Relaxed structures: CaMgSeS

A uniaxial stress strained CaMgSeS along [010]. Positive strain is tensile. Indices refer to the conventional cell of the ordered crystal (Amm2). The atoms and the rest of the lattice relaxed, so that the only stress is the imposed one.

CaMgSeS (Amm2), relaxed in rSCAN (VASP):
{"group": "Amm2", "cell": {"a": 5.653, "b": 4.157, "c": 16.224}, "sites": [["Ca", "2a", 0, 0, 0.8177], ["Ca", "2b", 0.5, 0, 0.1851], ["Mg", "2a", 0, 0, 0.5801], ["Mg", "2b", 0.5, 0, 0.4188], ["S", "2a", 0, 0, 0.1799], ["S", "2a", 0, 0, 0.4282], ["Se", "2b", 0.5, 0, 0.5713], ["Se", "2b", 0.5, 0, 0.819]]}

CaMgSeS (Amm2), -1.2% uniaxial strain along [010], relaxed in HSE06 (our DFT code):
{"group": "Amm2", "cell": {"a": 5.662, "b": 4.123, "c": 16.309}, "sites": [["Ca", "2a", 0, 0, 0.8178], ["Ca", "2b", 0.5, 0, 0.1851], ["Mg", "2a", 0, 0, 0.58], ["Mg", "2b", 0.5, 0, 0.419], ["S", "2a", 0, 0, 0.1801], ["S", "2a", 0, 0, 0.4285], ["Se", "2b", 0.5, 0, 0.5709], ["Se", "2b", 0.5, 0, 0.8186]]}

CaMgSeS (Amm2), -1.2% uniaxial strain along [010], relaxed in PBEsol (our DFT code):
{"group": "Amm2", "cell": {"a": 5.603, "b": 4.08, "c": 16.244}, "sites": [["Ca", "2a", 0, 0, 0.8143], ["Ca", "2b", 0.5, 0, 0.1829], ["Mg", "2a", 0, 0, 0.5816], ["Mg", "2b", 0.5, 0, 0.4193], ["S", "2b", 0.5, 0, 0.5718], ["S", "2b", 0.5, 0, 0.818], ["Se", "2a", 0, 0, 0.1832], ["Se", "2a", 0, 0, 0.4289]]}

CaMgSeS (Amm2), -1.2% uniaxial strain along [010], relaxed in r2SCAN (our DFT code):
{"group": "Amm2", "cell": {"a": 5.663, "b": 4.112, "c": 16.317}, "sites": [["Ca", "2a", 0, 0, 0.8146], ["Ca", "2b", 0.5, 0, 0.1826], ["Mg", "2a", 0, 0, 0.5809], ["Mg", "2b", 0.5, 0, 0.42], ["S", "2b", 0.5, 0, 0.5716], ["S", "2b", 0.5, 0, 0.8196], ["Se", "2a", 0, 0, 0.1815], ["Se", "2a", 0, 0, 0.4291]]}

CaMgSeS (Amm2), -1.2% uniaxial strain along [010], relaxed in rSCAN (VASP):
{"group": "Amm2", "cell": {"a": 5.659, "b": 4.107, "c": 16.291}, "sites": [["Ca", "2a", 0, 0, 0.8147], ["Ca", "2b", 0.5, 0, 0.1826], ["Mg", "2a", 0, 0, 0.5809], ["Mg", "2b", 0.5, 0, 0.42], ["S", "2b", 0.5, 0, 0.5713], ["S", "2b", 0.5, 0, 0.8198], ["Se", "2a", 0, 0, 0.1813], ["Se", "2a", 0, 0, 0.4293]]}

CaMgSeS (Amm2), -2.4% uniaxial strain along [010], relaxed in HSE06 (our DFT code):
{"group": "Amm2", "cell": {"a": 5.669, "b": 4.073, "c": 16.38}, "sites": [["Ca", "2a", 0, 0, 0.8147], ["Ca", "2b", 0.5, 0, 0.1824], ["Mg", "2a", 0, 0, 0.5807], ["Mg", "2b", 0.5, 0, 0.4202], ["S", "2b", 0.5, 0, 0.571], ["S", "2b", 0.5, 0, 0.8196], ["Se", "2a", 0, 0, 0.1817], ["Se", "2a", 0, 0, 0.4297]]}

CaMgSeS (Amm2), -2.4% uniaxial strain along [010], relaxed in PBEsol (our DFT code):
{"group": "Amm2", "cell": {"a": 5.608, "b": 4.03, "c": 16.32}, "sites": [["Ca", "2a", 0, 0, 0.8168], ["Ca", "2b", 0.5, 0, 0.1858], ["Mg", "2a", 0, 0, 0.5805], ["Mg", "2b", 0.5, 0, 0.4188], ["S", "2a", 0, 0, 0.1822], ["S", "2a", 0, 0, 0.4287], ["Se", "2b", 0.5, 0, 0.5706], ["Se", "2b", 0.5, 0, 0.8166]]}

CaMgSeS (Amm2), -2.4% uniaxial strain along [010], relaxed in r2SCAN (our DFT code):
{"group": "Amm2", "cell": {"a": 5.67, "b": 4.062, "c": 16.387}, "sites": [["Ca", "2a", 0, 0, 0.8145], ["Ca", "2b", 0.5, 0, 0.1829], ["Mg", "2a", 0, 0, 0.5806], ["Mg", "2b", 0.5, 0, 0.4202], ["S", "2b", 0.5, 0, 0.5711], ["S", "2b", 0.5, 0, 0.8194], ["Se", "2a", 0, 0, 0.1818], ["Se", "2a", 0, 0, 0.4296]]}

CaMgSeS (Amm2), -2.4% uniaxial strain along [010], relaxed in rSCAN (VASP):
{"group": "Amm2", "cell": {"a": 5.666, "b": 4.057, "c": 16.362}, "sites": [["Ca", "2a", 0, 0, 0.8171], ["Ca", "2b", 0.5, 0, 0.1855], ["Mg", "2a", 0, 0, 0.5798], ["Mg", "2b", 0.5, 0, 0.4194], ["S", "2a", 0, 0, 0.1804], ["S", "2a", 0, 0, 0.4292], ["Se", "2b", 0.5, 0, 0.5702], ["Se", "2b", 0.5, 0, 0.8185]]}

CaMgSeS (Amm2), -3.6% uniaxial strain along [010], relaxed in HSE06 (our DFT code):
{"group": "Amm2", "cell": {"a": 5.674, "b": 4.023, "c": 16.452}, "sites": [["Ca", "2a", 0, 0, 0.8173], ["Ca", "2b", 0.5, 0, 0.1854], ["Mg", "2a", 0, 0, 0.5797], ["Mg", "2b", 0.5, 0, 0.4196], ["S", "2a", 0, 0, 0.1806], ["S", "2a", 0, 0, 0.4295], ["Se", "2b", 0.5, 0, 0.5698], ["Se", "2b", 0.5, 0, 0.8181]]}

CaMgSeS (Amm2), -3.6% uniaxial strain along [010], relaxed in PBEsol (our DFT code):
{"group": "Amm2", "cell": {"a": 5.612, "b": 3.98, "c": 16.399}, "sites": [["Ca", "2a", 0, 0, 0.8142], ["Ca", "2b", 0.5, 0, 0.1834], ["Mg", "2a", 0, 0, 0.5809], ["Mg", "2b", 0.5, 0, 0.4197], ["S", "2b", 0.5, 0, 0.5708], ["S", "2b", 0.5, 0, 0.8176], ["Se", "2a", 0, 0, 0.1836], ["Se", "2a", 0, 0, 0.43]]}

CaMgSeS (Amm2), -3.6% uniaxial strain along [010], relaxed in r2SCAN (our DFT code):
{"group": "Amm2", "cell": {"a": 5.675, "b": 4.012, "c": 16.46}, "sites": [["Ca", "2a", 0, 0, 0.8169], ["Ca", "2b", 0.5, 0, 0.1856], ["Mg", "2a", 0, 0, 0.5796], ["Mg", "2b", 0.5, 0, 0.4197], ["S", "2a", 0, 0, 0.1809], ["S", "2a", 0, 0, 0.4294], ["Se", "2b", 0.5, 0, 0.5699], ["Se", "2b", 0.5, 0, 0.818]]}

CaMgSeS (Amm2), -3.6% uniaxial strain along [010], relaxed in rSCAN (VASP):
{"group": "Amm2", "cell": {"a": 5.671, "b": 4.007, "c": 16.435}, "sites": [["Ca", "2a", 0, 0, 0.8168], ["Ca", "2b", 0.5, 0, 0.1857], ["Mg", "2a", 0, 0, 0.5796], ["Mg", "2b", 0.5, 0, 0.4197], ["S", "2a", 0, 0, 0.1806], ["S", "2a", 0, 0, 0.4296], ["Se", "2b", 0.5, 0, 0.5697], ["Se", "2b", 0.5, 0, 0.8183]]}

CaMgSeS (Amm2), -3.6% uniaxial strain along [010], other dimensions held, relaxed in HSE06 (our DFT code):
{"group": "Amm2", "cell": {"a": 5.655, "b": 4.023, "c": 16.242}, "sites": [["Ca", "2a", 0, 0, 0.8167], ["Ca", "2b", 0.5, 0, 0.1859], ["Mg", "2a", 0, 0, 0.58], ["Mg", "2b", 0.5, 0, 0.4192], ["S", "2a", 0, 0, 0.1808], ["S", "2a", 0, 0, 0.4291], ["Se", "2b", 0.5, 0, 0.5703], ["Se", "2b", 0.5, 0, 0.8181]]}

CaMgSeS (Amm2), -3.6% uniaxial strain along [010], other dimensions held, relaxed in PBEsol (our DFT code):
{"group": "Amm2", "cell": {"a": 5.598, "b": 3.98, "c": 16.17}, "sites": [["Ca", "2a", 0, 0, 0.8138], ["Ca", "2b", 0.5, 0, 0.1839], ["Mg", "2a", 0, 0, 0.5813], ["Mg", "2b", 0.5, 0, 0.4194], ["S", "2b", 0.5, 0, 0.5711], ["S", "2b", 0.5, 0, 0.8174], ["Se", "2a", 0, 0, 0.1836], ["Se", "2a", 0, 0, 0.4295]]}

CaMgSeS (Amm2), -3.6% uniaxial strain along [010], other dimensions held, relaxed in r2SCAN (our DFT code):
{"group": "Amm2", "cell": {"a": 5.657, "b": 4.012, "c": 16.249}, "sites": [["Ca", "2a", 0, 0, 0.8163], ["Ca", "2b", 0.5, 0, 0.1861], ["Mg", "2a", 0, 0, 0.5799], ["Mg", "2b", 0.5, 0, 0.4193], ["S", "2a", 0, 0, 0.181], ["S", "2a", 0, 0, 0.429], ["Se", "2b", 0.5, 0, 0.5703], ["Se", "2b", 0.5, 0, 0.818]]}

CaMgSeS (Amm2), -3.6% uniaxial strain along [010], other dimensions held, relaxed in rSCAN (VASP):
{"group": "Amm2", "cell": {"a": 5.653, "b": 4.007, "c": 16.224}, "sites": [["Ca", "2a", 0, 0, 0.8162], ["Ca", "2b", 0.5, 0, 0.1861], ["Mg", "2a", 0, 0, 0.5799], ["Mg", "2b", 0.5, 0, 0.4194], ["S", "2a", 0, 0, 0.1807], ["S", "2a", 0, 0, 0.4293], ["Se", "2b", 0.5, 0, 0.5702], ["Se", "2b", 0.5, 0, 0.8183]]}
